Relaxed structures: YSc2In2N5

In YSc2In2N5, every In atom was replaced by Al or Ga. Each began in the structure of YSc2In2N5, and the atoms and the lattice relaxed within its symmetry.

YSc2In2N5 (I4/mmm), relaxed in PBEsol (VASP):
{"group": "I4/mmm", "cell": {"a": 3.28, "c": 23.157}, "sites": [["In", "4e", 0, 0, 0.3957], ["N", "2b", 0, 0, 0.5], ["N", "4e", 0, 0, 0.1051], ["N", "4e", 0, 0, 0.296], ["Sc", "4e", 0, 0, 0.2022], ["Y", "2a", 0, 0, 0]]}

YSc2Al2N5 (I4/mmm), unstable to distortion according to a learned potential, relaxed in PBEsol (VASP):
{"group": "I4/mmm", "cell": {"a": 3.161, "c": 22.034}, "sites": [["Al", "4e", 0, 0, 0.3953], ["N", "2b", 0, 0, 0.5], ["N", "4e", 0, 0, 0.1042], ["N", "4e", 0, 0, 0.303], ["Sc", "4e", 0, 0, 0.1995], ["Y", "2a", 0, 0, 0]]}

YSc2Ga2N5 (I4/mmm), unstable to distortion according to a learned potential, relaxed in PBEsol (VASP):
{"group": "I4/mmm", "cell": {"a": 3.198, "c": 22.279}, "sites": [["Ga", "4e", 0, 0, 0.3953], ["N", "2b", 0, 0, 0.5], ["N", "4e", 0, 0, 0.1045], ["N", "4e", 0, 0, 0.3006], ["Sc", "4e", 0, 0, 0.1996], ["Y", "2a", 0, 0, 0]]}

YSc2Ga2N5 (I4/mmm), held on the lattice of YSc2In2N5, relaxed in r2SCAN (VASP):
{"group": "I4/mmm", "cell": {"a": 3.3, "c": 23.276}, "sites": [["Ga", "4e", 0, 0, 0.3931], ["N", "2b", 0, 0, 0.5], ["N", "4e", 0, 0, 0.1055], ["N", "4e", 0, 0, 0.301], ["Sc", "4e", 0, 0, 0.1985], ["Y", "2a", 0, 0, 0]]}

YSc2Ga2N5 (I4/mmm), held on the lattice of YSc2In2N5, relaxed in PBEsol (VASP):
{"group": "I4/mmm", "cell": {"a": 3.28, "c": 23.153}, "sites": [["Ga", "4e", 0, 0, 0.3928], ["N", "2b", 0, 0, 0.5], ["N", "4e", 0, 0, 0.1056], ["N", "4e", 0, 0, 0.3001], ["Sc", "4e", 0, 0, 0.1993], ["Y", "2a", 0, 0, 0]]}
